Relaxed structures: LiSr2RuO6

In LiSr2RuO6, one Sr atom in 8 was replaced by Na or K. All runs used one cell of 40 atoms, in which the atoms and the lattice relaxed.

LiSr2RuO6 (P21/c), spin-polarized, relaxed in r2SCAN:
{"group": "P2_1/c", "cell": {"a": 5.555, "b": 5.507, "c": 9.56, "beta": 125.46}, "sites": [["Li", "2a", 0, 0, 0], ["O", "4e", 0.2208, 0.0015, 0.261], ["O", "4e", 0.2695, 0.7261, 0.0209], ["O", "4e", 0.2962, 0.246, 0.0203], ["Ru", "2d", 0.5, 0, 0.5], ["Sr", "4e", 0.2502, 0.0094, 0.7492]]}

LiSr2RuO6 (P21/c), spin-polarized, relaxed in PBEsol (doubtful):
{"group": "P2_1/c", "cell": {"a": 5.519, "b": 5.47, "c": 9.506, "beta": 125.41}, "sites": [["Li", "2a", 0, 0, 0], ["O", "4e", 0.2167, 0.0021, 0.26], ["O", "4e", 0.2669, 0.7237, 0.0226], ["O", "4e", 0.3006, 0.2414, 0.022], ["Ru", "2d", 0.5, 0, 0.5], ["Sr", "4e", 0.2507, 0.0131, 0.7492]]}

LiSr2RuO6 (P21/c), spin-polarized, relaxed in HSE06:
{"group": "P2_1/c", "cell": {"a": 5.499, "b": 5.48, "c": 9.667, "beta": 124.41}, "sites": [["Li", "2a", 0, 0, 0], ["O", "4e", 0.21, 0.2075, 0.4787], ["O", "4e", 0.2816, 0.7364, 0.4821], ["O", "4e", 0.3055, 0.0024, 0.2655], ["Ru", "2d", 0.5, 0, 0.5], ["Sr", "4e", 0.2443, 0.0214, 0.7475]]}

Na substituting for Sr in LiSr2RuO6 (P21/c), 1 in 8, spin-polarized, relaxed in r2SCAN:
40
Lattice="5.4661 5.4629 -0.0061 -5.5862 5.5841 0.0043 -0.0536 5.522 7.7442" pbc="T T T"
Ru 2.684 2.74 0.02
Ru -2.745 2.783 0.031
O -4.051 4.173 0.033
Li -0.057 5.518 -0.001
Li 5.461 5.465 -0.006
O -1.599 6.931 0.026
O 1.317 7.013 0.274
O -4.234 7.084 0.274
O 2.911 8.409 1.847
Na -0.039 2.778 1.936
Sr 2.682 5.515 1.933
Sr -2.838 5.572 1.936
Sr -0.118 8.316 1.937
O -2.667 8.512 1.856
O -0.22 5.292 2.02
O -0.321 10.87 2.015
O 1.185 6.878 3.595
O -4.35 6.964 3.604
Ru -0.049 5.473 3.844
O 1.268 9.791 3.833
Ru -0.124 11.096 3.847
O 1.35 4.255 3.902
O -1.437 6.78 3.852
Li -2.851 8.32 3.874
Li 2.682 8.25 3.869
O -1.528 12.309 3.917
O -1.358 9.696 4.117
O 4.149 9.627 4.15
O 0.128 5.709 5.711
O 0.082 11.226 5.709
Sr -0.068 8.262 5.77
Sr -2.862 11.046 5.823
Sr 2.675 11.001 5.789
Sr -0.124 13.788 5.845
O -3.041 8.137 5.907
O 2.489 8.065 5.902
O 4.029 9.496 7.493
O -1.489 9.575 7.463
O 1.415 9.666 7.708
O 3.885 12.37 7.698

Na substituting for Sr in LiSr2RuO6 (P21/c), 1 in 8, spin-polarized, relaxed in PBEsol (doubtful):
40
Lattice="5.4413 5.4385 -0.0075 -5.54 5.5383 0.0047 -0.0443 5.4863 7.7132" pbc="T T T"
Li -0.005 0.006 0.002
Ru 2.686 2.727 0.013
Ru -2.734 2.763 0.027
O -4.013 4.164 0.028
Li -0.046 5.479 0.003
O -1.578 6.86 0.028
O -4.208 7.043 0.279
O 1.296 6.983 0.281
O 2.907 8.371 1.844
Na -0.04 2.763 1.928
Sr -2.817 5.54 1.93
Sr 2.665 5.495 1.925
Sr -0.109 8.271 1.927
O -2.624 8.464 1.853
O -0.217 5.258 2.007
O -0.31 10.789 2.003
O -4.322 6.925 3.585
O 1.179 6.862 3.57
Ru -0.041 5.451 3.832
O -1.44 6.731 3.84
Li 2.683 8.203 3.849
O 1.3 9.733 3.816
Ru -0.103 11.01 3.837
O 1.37 4.247 3.887
Li -2.822 8.261 3.857
O -1.519 12.21 3.907
O -1.319 9.601 4.116
O 4.15 9.559 4.142
O 0.142 5.687 5.698
O 0.11 11.154 5.697
Sr -0.042 8.203 5.764
Sr 2.687 10.93 5.766
Sr -2.821 10.961 5.8
Sr -0.095 13.687 5.803
O 2.488 8.008 5.866
O -3.022 8.074 5.874
O 4.051 9.429 7.446
O -1.448 9.5 7.422
O 1.443 9.632 7.668
O 3.866 12.277 7.667

K substituting for Sr in LiSr2RuO6 (P21/c), 1 in 8, spin-polarized, relaxed in r2SCAN:
40
Lattice="5.5966 5.5959 -0.0052 -5.4965 5.4952 0.0056 0.0563 5.5459 7.7649" pbc="T T T"
Ru 2.843 8.353 0.006
O 1.544 4.141 0.169
O 1.531 9.677 0.227
O -2.509 8.134 1.848
O 2.923 8.172 1.837
K 0.028 2.773 1.941
Sr -2.713 5.529 1.944
Sr 2.823 5.567 1.939
Sr 0.088 8.328 1.942
O -0.11 5.732 2.038
O -0.072 11.162 2.044
O 1.397 4.293 3.711
O 1.438 9.774 3.654
O -1.29 4.252 3.913
Ru 0.052 5.545 3.889
O 1.369 6.906 3.888
Li -2.692 8.294 3.89
Li 2.853 8.341 3.88
O -1.222 9.74 3.917
Ru 0.112 11.086 3.875
O 1.448 12.384 3.92
O -1.255 6.872 4.131
O -1.208 12.382 4.112
O 0.258 10.889 5.733
O 0.209 5.41 5.755
Sr 0.085 8.307 5.828
Sr -2.671 11.059 5.815
Sr 2.869 11.116 5.832
Sr 0.117 13.872 5.818
O -2.898 8.444 5.918
O 2.715 8.496 5.89
O -1.4 6.983 7.538
O -1.314 12.532 7.519
O -1.401 9.64 7.726
O -3.933 12.494 7.742
O 1.555 12.563 7.735
Li 0.054 5.547 7.764
Ru 2.854 8.342 7.756
Li 0.107 11.094 7.761
O -1.283 15.155 7.757

K substituting for Sr in LiSr2RuO6 (P21/c), 1 in 8, spin-polarized, relaxed in PBEsol (doubtful):
40
Lattice="5.5584 5.5618 -0.0038 -5.4608 5.4636 0.0049 0.0564 5.5136 7.7249" pbc="T T T"
Li -0.004 0.009 0.005
Ru 2.812 8.304 0.005
O 1.542 4.135 0.189
O 1.52 9.637 0.253
O -2.479 8.068 1.84
O 2.91 8.1 1.838
K 0.028 2.759 1.931
Sr -2.691 5.5 1.935
Sr 2.806 5.536 1.93
Sr 0.089 8.283 1.933
O -0.119 5.72 2.025
O -0.088 11.112 2.024
O 1.439 9.712 3.611
O 1.402 4.27 3.671
O -1.283 4.22 3.892
Ru 0.053 5.519 3.876
O 1.361 6.879 3.884
Li -2.682 8.244 3.866
Li 2.841 8.29 3.857
O -1.214 9.667 3.892
Ru 0.111 11.011 3.856
O 1.441 12.314 3.9
O -1.259 6.836 4.134
O -1.21 12.304 4.116
O 0.22 5.357 5.736
O 0.272 10.803 5.713
Sr 0.082 8.251 5.808
Sr -2.654 10.987 5.787
Sr 2.843 11.049 5.802
Sr 0.111 13.786 5.781
O -2.896 8.419 5.877
O 2.689 8.467 5.851
O -1.401 6.929 7.475
O -1.308 12.44 7.457
Ru 2.843 8.294 7.71
O -1.381 9.58 7.692
Li 0.105 11.023 7.724
O -3.924 12.428 7.691
O 1.519 12.498 7.69
O -1.252 15.06 7.716
